Relaxed structures: SnGe7Si4

In SnGe7Si4, one Si atom in 12 (next to 1 Si and 3 Sn) was replaced by B, Al or Bi. All runs used one cell of 36 atoms, in which the atoms and the lattice relaxed.

SnGe7Si4 (P3m1), relaxed in r2SCAN (VASP):
{"group": "P3m1", "cell": {"a": 3.987, "c": 19.825}, "sites": [["Ge", "1b", "1/3", "2/3", 0.1854], ["Ge", "1b", "1/3", "2/3", 0.3103], ["Ge", "1b", "1/3", "2/3", 0.8517], ["Ge", "1b", "1/3", "2/3", 0.9764], ["Ge", "1c", "2/3", "1/3", 0.0186], ["Ge", "1c", "2/3", "1/3", 0.1432], ["Ge", "1c", "2/3", "1/3", 0.6901], ["Si", "1b", "1/3", "2/3", 0.5316], ["Si", "1b", "1/3", "2/3", 0.6502], ["Si", "1c", "2/3", "1/3", 0.3495], ["Si", "1c", "2/3", "1/3", 0.8122], ["Sn", "1c", "2/3", "1/3", 0.4806]]}

SnGe7Si4 (P3m1), relaxed in PBEsol (GPAW):
{"group": "P3m1", "cell": {"a": 3.995, "c": 19.793}, "sites": [["Ge", "1b", "1/3", "2/3", 0.0235], ["Ge", "1b", "1/3", "2/3", 0.1484], ["Ge", "1b", "1/3", "2/3", 0.6897], ["Ge", "1b", "1/3", "2/3", 0.8148], ["Ge", "1c", "2/3", "1/3", 0.3098], ["Ge", "1c", "2/3", "1/3", 0.8566], ["Ge", "1c", "2/3", "1/3", 0.9816], ["Si", "1b", "1/3", "2/3", 0.3496], ["Si", "1b", "1/3", "2/3", 0.4683], ["Si", "1c", "2/3", "1/3", 0.1874], ["Si", "1c", "2/3", "1/3", 0.6506], ["Sn", "1c", "2/3", "1/3", 0.5197]]}

SnGe7Si4 (P3m1), relaxed in LDA (CP2K):
{"group": "P3m1", "cell": {"a": 3.937, "c": 19.532}, "sites": [["Ge", "1b", "1/3", "2/3", 0.1849], ["Ge", "1b", "1/3", "2/3", 0.3097], ["Ge", "1b", "1/3", "2/3", 0.8523], ["Ge", "1b", "1/3", "2/3", 0.977], ["Ge", "1c", "2/3", "1/3", 0.0186], ["Ge", "1c", "2/3", "1/3", 0.1432], ["Ge", "1c", "2/3", "1/3", 0.6905], ["Si", "1b", "1/3", "2/3", 0.5311], ["Si", "1b", "1/3", "2/3", 0.6504], ["Si", "1c", "2/3", "1/3", 0.3491], ["Si", "1c", "2/3", "1/3", 0.8129], ["Sn", "1c", "2/3", "1/3", 0.4802]]}

B substituting for Si (next to 1 Si and 3 Sn) in SnGe7Si4 (P3m1), 1 in 12, relaxed in r2SCAN (VASP):
{"group": "P31m", "cell": {"a": 6.845, "c": 19.693}, "sites": [["B", "1a", 0, 0, 0.4661], ["Ge", "1a", 0, 0, 0.0233], ["Ge", "1a", 0, 0, 0.1482], ["Ge", "1a", 0, 0, 0.6905], ["Ge", "1a", 0, 0, 0.8149], ["Ge", "2b", "1/3", "2/3", 0.0253], ["Ge", "2b", "1/3", "2/3", 0.1506], ["Ge", "2b", "1/3", "2/3", 0.6856], ["Ge", "2b", "1/3", "2/3", 0.8115], ["Ge", "3c", 0, 0.6647, 0.8561], ["Ge", "3c", 0, 0.6651, 0.9812], ["Ge", "3c", 0, 0.6735, 0.3129], ["Si", "1a", 0, 0, 0.3637], ["Si", "2b", "1/3", "2/3", 0.3514], ["Si", "2b", "1/3", "2/3", 0.4695], ["Si", "3c", 0, 0.6693, 0.1905], ["Si", "3c", 0, 0.6713, 0.6466], ["Sn", "3c", 0, 0.6995, 0.5146]]}

B substituting for Si (next to 1 Si and 3 Sn) in SnGe7Si4 (P3m1), 1 in 12, relaxed in PBEsol (GPAW):
{"group": "P31m", "cell": {"a": 6.848, "c": 19.696}, "sites": [["B", "1a", 0, 0, 0.4668], ["Ge", "1a", 0, 0, 0.0231], ["Ge", "1a", 0, 0, 0.1481], ["Ge", "1a", 0, 0, 0.6902], ["Ge", "1a", 0, 0, 0.8148], ["Ge", "2b", "1/3", "2/3", 0.0257], ["Ge", "2b", "1/3", "2/3", 0.1511], ["Ge", "2b", "1/3", "2/3", 0.6848], ["Ge", "2b", "1/3", "2/3", 0.8107], ["Ge", "3c", 0, 0.6642, 0.8558], ["Ge", "3c", 0, 0.6647, 0.981], ["Ge", "3c", 0, 0.6743, 0.3134], ["Si", "1a", 0, 0, 0.3647], ["Si", "2b", "1/3", "2/3", 0.3518], ["Si", "2b", "1/3", "2/3", 0.4701], ["Si", "3c", 0, 0.6696, 0.1909], ["Si", "3c", 0, 0.6715, 0.6458], ["Sn", "3c", 0, 0.7005, 0.5143]]}

B substituting for Si (next to 1 Si and 3 Sn) in SnGe7Si4 (P3m1), 1 in 12, relaxed in LDA (CP2K):
{"group": "P31m", "cell": {"a": 6.752, "c": 19.423}, "sites": [["B", "1a", 0, 0, 0.4674], ["Ge", "1a", 0, 0, 0.0229], ["Ge", "1a", 0, 0, 0.1476], ["Ge", "1a", 0, 0, 0.6907], ["Ge", "1a", 0, 0, 0.8149], ["Ge", "2b", "1/3", "2/3", 0.025], ["Ge", "2b", "1/3", "2/3", 0.1502], ["Ge", "2b", "1/3", "2/3", 0.6857], ["Ge", "2b", "1/3", "2/3", 0.8113], ["Ge", "3c", 0, 0.6646, 0.8559], ["Ge", "3c", 0, 0.665, 0.9809], ["Ge", "3c", 0, 0.6741, 0.313], ["Si", "1a", 0, 0, 0.3645], ["Si", "2b", "1/3", "2/3", 0.3515], ["Si", "2b", "1/3", "2/3", 0.4704], ["Si", "3c", 0, 0.6695, 0.1904], ["Si", "3c", 0, 0.6713, 0.6464], ["Sn", "3c", 0, 0.6998, 0.5147]]}

Al substituting for Si (next to 1 Si and 3 Sn) in SnGe7Si4 (P3m1), 1 in 12, relaxed in r2SCAN (VASP):
{"group": "P31m", "cell": {"a": 6.893, "c": 19.97}, "sites": [["Al", "1a", 0, 0, 0.4643], ["Ge", "1a", 0, 0, 0.0243], ["Ge", "1a", 0, 0, 0.1485], ["Ge", "1a", 0, 0, 0.6902], ["Ge", "1a", 0, 0, 0.8144], ["Ge", "2b", "1/3", "2/3", 0.0228], ["Ge", "2b", "1/3", "2/3", 0.1464], ["Ge", "2b", "1/3", "2/3", 0.6923], ["Ge", "2b", "1/3", "2/3", 0.8159], ["Ge", "3c", 0, 0.6651, 0.3077], ["Ge", "3c", 0, 0.6677, 0.9811], ["Ge", "3c", 0, 0.6677, 0.8575], ["Si", "1a", 0, 0, 0.3444], ["Si", "2b", "1/3", "2/3", 0.3498], ["Si", "2b", "1/3", "2/3", 0.468], ["Si", "3c", 0, 0.6638, 0.6522], ["Si", "3c", 0, 0.6642, 0.1865], ["Sn", "3c", 0, 0.6657, 0.5227]]}

Al substituting for Si (next to 1 Si and 3 Sn) in SnGe7Si4 (P3m1), 1 in 12, relaxed in PBEsol (GPAW):
{"group": "P31m", "cell": {"a": 6.897, "c": 19.973}, "sites": [["Al", "1a", 0, 0, 0.4641], ["Ge", "1a", 0, 0, 0.0247], ["Ge", "1a", 0, 0, 0.1489], ["Ge", "1a", 0, 0, 0.6896], ["Ge", "1a", 0, 0, 0.8138], ["Ge", "2b", "1/3", "2/3", 0.0227], ["Ge", "2b", "1/3", "2/3", 0.1464], ["Ge", "2b", "1/3", "2/3", 0.6922], ["Ge", "2b", "1/3", "2/3", 0.816], ["Ge", "3c", 0, 0.6645, 0.3079], ["Ge", "3c", 0, 0.668, 0.9812], ["Ge", "3c", 0, 0.6682, 0.8575], ["Si", "1a", 0, 0, 0.344], ["Si", "2b", "1/3", "2/3", 0.3501], ["Si", "2b", "1/3", "2/3", 0.4684], ["Si", "3c", 0, 0.6637, 0.6518], ["Si", "3c", 0, 0.6639, 0.1866], ["Sn", "3c", 0, 0.6658, 0.5227]]}

Al substituting for Si (next to 1 Si and 3 Sn) in SnGe7Si4 (P3m1), 1 in 12, relaxed in LDA (CP2K):
{"group": "P31m", "cell": {"a": 6.799, "c": 19.7}, "sites": [["Al", "1a", 0, 0, 0.4645], ["Ge", "1a", 0, 0, 0.0241], ["Ge", "1a", 0, 0, 0.148], ["Ge", "1a", 0, 0, 0.6905], ["Ge", "1a", 0, 0, 0.8145], ["Ge", "2b", "1/3", "2/3", 0.0224], ["Ge", "2b", "1/3", "2/3", 0.1458], ["Ge", "2b", "1/3", "2/3", 0.6927], ["Ge", "2b", "1/3", "2/3", 0.8162], ["Ge", "3c", 0, 0.6647, 0.3075], ["Ge", "3c", 0, 0.6677, 0.981], ["Ge", "3c", 0, 0.6679, 0.8576], ["Si", "1a", 0, 0, 0.3441], ["Si", "2b", "1/3", "2/3", 0.3499], ["Si", "2b", "1/3", "2/3", 0.4689], ["Si", "3c", 0, 0.6639, 0.6523], ["Si", "3c", 0, 0.664, 0.1862], ["Sn", "3c", 0, 0.6665, 0.5229]]}

Bi substituting for Si (next to 1 Si and 3 Sn) in SnGe7Si4 (P3m1), 1 in 12, relaxed in r2SCAN (VASP):
{"group": "P31m", "cell": {"a": 6.962, "c": 19.955}, "sites": [["Bi", "1a", 0, 0, 0.4688], ["Ge", "1a", 0, 0, 0.024], ["Ge", "1a", 0, 0, 0.1484], ["Ge", "1a", 0, 0, 0.6891], ["Ge", "1a", 0, 0, 0.8148], ["Ge", "2b", "1/3", "2/3", 0.0222], ["Ge", "2b", "1/3", "2/3", 0.1461], ["Ge", "2b", "1/3", "2/3", 0.6943], ["Ge", "2b", "1/3", "2/3", 0.8182], ["Ge", "3c", 0, 0.6619, 0.3062], ["Ge", "3c", 0, 0.6681, 0.9819], ["Ge", "3c", 0, 0.6684, 0.8578], ["Si", "1a", 0, 0, 0.3359], ["Si", "2b", "1/3", "2/3", 0.3468], ["Si", "2b", "1/3", "2/3", 0.4652], ["Si", "3c", 0, 0.6619, 0.6551], ["Si", "3c", 0, 0.6641, 0.1846], ["Sn", "3c", 0, 0.6292, 0.5256]]}

Bi substituting for Si (next to 1 Si and 3 Sn) in SnGe7Si4 (P3m1), 1 in 12, relaxed in PBEsol (GPAW):
{"group": "P31m", "cell": {"a": 6.964, "c": 19.964}, "sites": [["Bi", "1a", 0, 0, 0.4689], ["Ge", "1a", 0, 0, 0.0243], ["Ge", "1a", 0, 0, 0.1486], ["Ge", "1a", 0, 0, 0.689], ["Ge", "1a", 0, 0, 0.8145], ["Ge", "2b", "1/3", "2/3", 0.022], ["Ge", "2b", "1/3", "2/3", 0.146], ["Ge", "2b", "1/3", "2/3", 0.6942], ["Ge", "2b", "1/3", "2/3", 0.8181], ["Ge", "3c", 0, 0.6617, 0.3063], ["Ge", "3c", 0, 0.6684, 0.9818], ["Ge", "3c", 0, 0.6687, 0.8576], ["Si", "1a", 0, 0, 0.3361], ["Si", "2b", "1/3", "2/3", 0.347], ["Si", "2b", "1/3", "2/3", 0.4653], ["Si", "3c", 0, 0.6622, 0.655], ["Si", "3c", 0, 0.6641, 0.1847], ["Sn", "3c", 0, 0.6293, 0.5258]]}

Bi substituting for Si (next to 1 Si and 3 Sn) in SnGe7Si4 (P3m1), 1 in 12, relaxed in LDA (CP2K):
{"group": "P31m", "cell": {"a": 6.871, "c": 19.65}, "sites": [["Bi", "1a", 0, 0, 0.4696], ["Ge", "1a", 0, 0, 0.0238], ["Ge", "1a", 0, 0, 0.148], ["Ge", "1a", 0, 0, 0.6894], ["Ge", "1a", 0, 0, 0.8151], ["Ge", "2b", "1/3", "2/3", 0.0219], ["Ge", "2b", "1/3", "2/3", 0.1458], ["Ge", "2b", "1/3", "2/3", 0.6943], ["Ge", "2b", "1/3", "2/3", 0.8184], ["Ge", "3c", 0, 0.6617, 0.3063], ["Ge", "3c", 0, 0.6682, 0.9818], ["Ge", "3c", 0, 0.6684, 0.8577], ["Si", "1a", 0, 0, 0.3359], ["Si", "2b", "1/3", "2/3", 0.3467], ["Si", "2b", "1/3", "2/3", 0.4659], ["Si", "3c", 0, 0.6623, 0.6551], ["Si", "3c", 0, 0.6641, 0.1842], ["Sn", "3c", 0, 0.6302, 0.5256]]}
